Relaxed structures: Ge2As2Te5

One point defect at a time was put into Ge2As2Te5: Ge vacancy; As vacancy. The perfect cell has 36 atoms. Its lattice was held, and the atoms relaxed.

A neutral Ge vacancy in Ge2As2Te5 (P-3m1), 36-atom cell, relaxed in LDA (GPAW):
{"group": "P3m1", "cell": {"a": 8.128, "c": 16.194}, "sites": [["As", "1a", 0, 0, 0.1857], ["As", "1a", 0, 0, 0.8059], ["As", "3d", 0.5002, 0.0003, 0.1728], ["As", "3d", 0.5019, 0.0038, 0.8294], ["Ge", "1c", "2/3", "1/3", 0.4101], ["Ge", "3d", 0.1676, 0.3351, 0.3928], ["Ge", "3d", 0.33, 0.165, 0.6104], ["Te", "1a", 0, 0, 0.4974], ["Te", "1b", "1/3", "2/3", 0.2855], ["Te", "1b", "1/3", "2/3", 0.9238], ["Te", "1c", "2/3", "1/3", 0.0762], ["Te", "1c", "2/3", "1/3", 0.7112], ["Te", "3d", 0.0051, 0.5026, 0.4991], ["Te", "3d", 0.1653, 0.3306, 0.0785], ["Te", "3d", 0.1674, 0.3348, 0.7088], ["Te", "3d", 0.3299, 0.1649, 0.9196], ["Te", "3d", 0.3353, 0.1677, 0.2878]]}

A neutral As vacancy in Ge2As2Te5 (P-3m1), 36-atom cell, relaxed in LDA (GPAW):
{"group": "P3m1", "cell": {"a": 8.128, "c": 16.194}, "sites": [["As", "1b", "1/3", "2/3", 0.1797], ["As", "3d", 0.3218, 0.1609, 0.8364], ["As", "3d", 0.3284, 0.1642, 0.17], ["Ge", "1a", 0, 0, 0.4002], ["Ge", "1c", "2/3", "1/3", 0.6201], ["Ge", "3d", 0.1691, 0.3383, 0.6129], ["Ge", "3d", 0.5012, 0.0025, 0.392], ["Te", "1a", 0, 0, 0.0691], ["Te", "1a", 0, 0, 0.7115], ["Te", "1b", "1/3", "2/3", 0.4978], ["Te", "1c", "2/3", "1/3", 0.284], ["Te", "1c", "2/3", "1/3", 0.925], ["Te", "3d", 0.0016, 0.5008, 0.0754], ["Te", "3d", 0.0016, 0.5008, 0.7107], ["Te", "3d", 0.1659, 0.3318, 0.2836], ["Te", "3d", 0.1718, 0.3437, 0.9208], ["Te", "3d", 0.3341, 0.1671, 0.4953]]}
